Relaxed structures: Fe6Co4PdNi

The amount of Mn in Fe6Co4PdNi was varied, by putting it in place of one Fe atom (site 6 of 6) in cells of 24 and 12 atoms. In each cell the atoms and the lattice relaxed.

Fe6Co4PdNi (P4mm), spin-polarized, relaxed in HISS (doubtful: it relaxed to a cell whose proportions differ from the given one's by over 8%):
{"group": "P4mm", "cell": {"a": 2.918, "c": 17.505}, "sites": [["Co", "1b", 0.5, 0.5, 0.261], ["Co", "1b", 0.5, 0.5, 0.5862], ["Co", "1b", 0.5, 0.5, 0.7469], ["Co", "1b", 0.5, 0.5, 0.9092], ["Fe", "1a", 0, 0, 0.1783], ["Fe", "1a", 0, 0, 0.3389], ["Fe", "1a", 0, 0, 0.5037], ["Fe", "1a", 0, 0, 0.6637], ["Fe", "1a", 0, 0, 0.8256], ["Fe", "1a", 0, 0, 0.9878], ["Ni", "1b", 0.5, 0.5, 0.4188], ["Pd", "1b", 0.5, 0.5, 0.08]]}

Mn substituting for Fe (site 6 of 6) in Fe6Co4PdNi (P4mm), 8.33% Mn, spin-polarized, relaxed in PBEsol:
24
Lattice="-2.7582 2.7582 0 -2.7582 -2.7582 0 2.7582 0 18.0159" pbc="T T T"
Pd -1.379 -1.379 1.491
Pd -1.379 1.379 1.491
Fe -2.758 0 3.281
Fe 0 0 3.282
Co -1.379 -1.379 4.758
Co -1.379 1.379 4.758
Fe -2.758 0 6.156
Fe 0 0 6.157
Ni -1.379 -1.379 7.623
Ni -1.379 1.379 7.623
Fe -2.758 0 9.108
Fe 0 0 9.109
Co -1.379 -1.379 10.53
Co -1.379 1.379 10.53
Fe -2.758 0 11.958
Fe 0 0 11.962
Co -1.379 -1.379 13.373
Co -1.379 1.379 13.373
Fe -2.758 0 14.833
Mn 0 0 14.83
Co -1.379 -1.379 16.273
Co -1.379 1.379 16.273
Fe -2.758 0 17.721
Fe 0 0 17.711

Mn substituting for Fe (site 6 of 6) in Fe6Co4PdNi (P4mm), 16.7% Mn, spin-polarized, relaxed in PBEsol:
12
Lattice="2.7801 0 0 0 2.7801 0 0 0 17.7913" pbc="T T T"
Pd 1.39 1.39 1.482
Fe 0 0 3.252
Co 1.39 1.39 4.709
Fe 0 0 6.092
Ni 1.39 1.39 7.526
Fe 0 0 8.974
Co 1.39 1.39 10.367
Fe 0 0 11.797
Co 1.39 1.39 13.178
Mn 0 0 14.649
Co 1.39 1.39 16.112
Fe 0 0 17.505
